Relaxed structures: Cs3Rb5S4

In Cs3Rb5S4, every Cs atom was replaced by Na or K. Each began in the structure of Cs3Rb5S4, and the atoms and the lattice relaxed within its symmetry.

Cs3Rb5S4 (Pm), relaxed in r2SCAN (our DFT code):
{"group": "Pm", "cell": {"a": 8.409, "b": 5.232, "c": 10.288, "beta": 90.25}, "sites": [["Cs", "1a", 0.0232, 0, 0.8121], ["Cs", "1a", 0.1476, 0, 0.4215], ["Cs", "1a", 0.6476, 0, 0.0814], ["Rb", "1a", 0.5224, 0, 0.6806], ["Rb", "1b", 0.3555, 0.5, 0.9234], ["Rb", "1b", 0.4862, 0.5, 0.3491], ["Rb", "1b", 0.8543, 0.5, 0.5767], ["Rb", "1b", 0.9876, 0.5, 0.1502], ["S", "1a", 0.2377, 0, 0.0997], ["S", "1a", 0.7356, 0, 0.4065], ["S", "1b", 0.2567, 0.5, 0.6154], ["S", "1b", 0.7457, 0.5, 0.8832]]}

Cs3Rb5S4 (Pm), relaxed in LDA (Quantum ESPRESSO):
{"group": "Pm", "cell": {"a": 8.068, "b": 5.024, "c": 9.938, "beta": 90.19}, "sites": [["Cs", "1a", 0.0281, 0, 0.8136], ["Cs", "1a", 0.1486, 0, 0.4254], ["Cs", "1a", 0.6478, 0, 0.0773], ["Rb", "1a", 0.528, 0, 0.68], ["Rb", "1b", 0.3535, 0.5, 0.9263], ["Rb", "1b", 0.4792, 0.5, 0.3413], ["Rb", "1b", 0.8552, 0.5, 0.5738], ["Rb", "1b", 0.9786, 0.5, 0.1594], ["S", "1a", 0.2372, 0, 0.1053], ["S", "1a", 0.7366, 0, 0.3998], ["S", "1b", 0.2598, 0.5, 0.6176], ["S", "1b", 0.7475, 0.5, 0.8802]]}

Cs3Rb5S4 (Pm), relaxed in mBEEF (VASP):
{"group": "Pm", "cell": {"a": 8.566, "b": 5.285, "c": 10.368, "beta": 90.29}, "sites": [["Cs", "1a", 0.0203, 0, 0.814], ["Cs", "1a", 0.1445, 0, 0.4179], ["Cs", "1a", 0.6448, 0, 0.085], ["Rb", "1a", 0.519, 0, 0.6789], ["Rb", "1b", 0.3589, 0.5, 0.9207], ["Rb", "1b", 0.4909, 0.5, 0.3555], ["Rb", "1b", 0.8554, 0.5, 0.5789], ["Rb", "1b", 0.9935, 0.5, 0.1432], ["S", "1a", 0.2382, 0, 0.0959], ["S", "1a", 0.7351, 0, 0.411], ["S", "1b", 0.2549, 0.5, 0.613], ["S", "1b", 0.7445, 0.5, 0.886]]}

Cs3Rb5S4 (Pm), relaxed in optB88-vdW (CP2K):
{"group": "Pm", "cell": {"a": 8.412, "b": 5.233, "c": 10.304, "beta": 90.25}, "sites": [["Cs", "1a", 0.0238, 0, 0.8117], ["Cs", "1a", 0.1482, 0, 0.4214], ["Cs", "1a", 0.6485, 0, 0.0815], ["Rb", "1a", 0.5226, 0, 0.6813], ["Rb", "1b", 0.3551, 0.5, 0.9233], ["Rb", "1b", 0.4853, 0.5, 0.3474], ["Rb", "1b", 0.8532, 0.5, 0.5766], ["Rb", "1b", 0.9869, 0.5, 0.152], ["S", "1a", 0.2379, 0, 0.0998], ["S", "1a", 0.7354, 0, 0.4067], ["S", "1b", 0.2573, 0.5, 0.6158], ["S", "1b", 0.7456, 0.5, 0.8826]]}

Rb5Na3S4 (Pm), relaxed in PBEsol (our DFT code):
{"group": "Pm", "cell": {"a": 7.88, "b": 4.827, "c": 9.464, "beta": 96.13}, "sites": [["Na", "1a", 0.157, 0, 0.4179], ["Na", "1a", 0.6163, 0, 0.0834], ["Na", "1a", 0.9457, 0, 0.9466], ["Rb", "1a", 0.5387, 0, 0.6489], ["Rb", "1b", 0.3136, 0.5, 0.8874], ["Rb", "1b", 0.4926, 0.5, 0.2885], ["Rb", "1b", 0.8799, 0.5, 0.5873], ["Rb", "1b", 0.9978, 0.5, 0.2126], ["S", "1a", 0.2594, 0, 0.1032], ["S", "1a", 0.7869, 0, 0.364], ["S", "1b", 0.27, 0.5, 0.5452], ["S", "1b", 0.7421, 0.5, 0.915]]}

Rb5K3S4 (Pm), relaxed in PBEsol (our DFT code):
{"group": "Pm", "cell": {"a": 8.117, "b": 4.977, "c": 9.66, "beta": 90.46}, "sites": [["K", "1a", 0.0097, 0, 0.8511], ["K", "1a", 0.1467, 0, 0.4241], ["K", "1a", 0.644, 0, 0.0745], ["Rb", "1a", 0.5207, 0, 0.6624], ["Rb", "1b", 0.3501, 0.5, 0.9197], ["Rb", "1b", 0.477, 0.5, 0.3159], ["Rb", "1b", 0.8552, 0.5, 0.5769], ["Rb", "1b", 0.9772, 0.5, 0.1847], ["S", "1a", 0.2552, 0, 0.1131], ["S", "1a", 0.7583, 0, 0.381], ["S", "1b", 0.2516, 0.5, 0.5982], ["S", "1b", 0.7541, 0.5, 0.8983]]}

Rb5K3S4 (Pm), relaxed in LDA (Quantum ESPRESSO):
{"group": "Pm", "cell": {"a": 7.879, "b": 4.86, "c": 9.471, "beta": 90.21}, "sites": [["K", "1a", 0.0161, 0, 0.8438], ["K", "1a", 0.1476, 0, 0.4249], ["K", "1a", 0.6466, 0, 0.0734], ["Rb", "1a", 0.5239, 0, 0.668], ["Rb", "1b", 0.3493, 0.5, 0.9215], ["Rb", "1b", 0.4744, 0.5, 0.3137], ["Rb", "1b", 0.8506, 0.5, 0.5757], ["Rb", "1b", 0.9754, 0.5, 0.1865], ["S", "1a", 0.2543, 0, 0.1146], ["S", "1a", 0.7561, 0, 0.3798], ["S", "1b", 0.2501, 0.5, 0.6013], ["S", "1b", 0.7556, 0.5, 0.8969]]}

Rb5K3S4 (Pm), relaxed in mBEEF (VASP):
{"group": "Pm", "cell": {"a": 8.302, "b": 5.076, "c": 9.81, "beta": 90.54}, "sites": [["K", "1a", 0.0066, 0, 0.8552], ["K", "1a", 0.1459, 0, 0.4228], ["K", "1a", 0.6428, 0, 0.0758], ["Rb", "1a", 0.5192, 0, 0.6607], ["Rb", "1b", 0.3501, 0.5, 0.9173], ["Rb", "1b", 0.4784, 0.5, 0.3148], ["Rb", "1b", 0.8571, 0.5, 0.5787], ["Rb", "1b", 0.9786, 0.5, 0.1862], ["S", "1a", 0.2559, 0, 0.1109], ["S", "1a", 0.7595, 0, 0.3821], ["S", "1b", 0.2517, 0.5, 0.5948], ["S", "1b", 0.7543, 0.5, 0.9006]]}

Rb5K3S4 (Pm), relaxed in optB88-vdW (CP2K):
{"group": "Pm", "cell": {"a": 8.179, "b": 5.033, "c": 9.743, "beta": 90.38}, "sites": [["K", "1a", 0.0114, 0, 0.8481], ["K", "1a", 0.1477, 0, 0.4242], ["K", "1a", 0.6455, 0, 0.0744], ["Rb", "1a", 0.5218, 0, 0.6659], ["Rb", "1b", 0.3481, 0.5, 0.9197], ["Rb", "1b", 0.4769, 0.5, 0.3131], ["Rb", "1b", 0.8529, 0.5, 0.5769], ["Rb", "1b", 0.9775, 0.5, 0.1871], ["S", "1a", 0.2555, 0, 0.1132], ["S", "1a", 0.7583, 0, 0.3805], ["S", "1b", 0.2503, 0.5, 0.5977], ["S", "1b", 0.7541, 0.5, 0.8991]]}
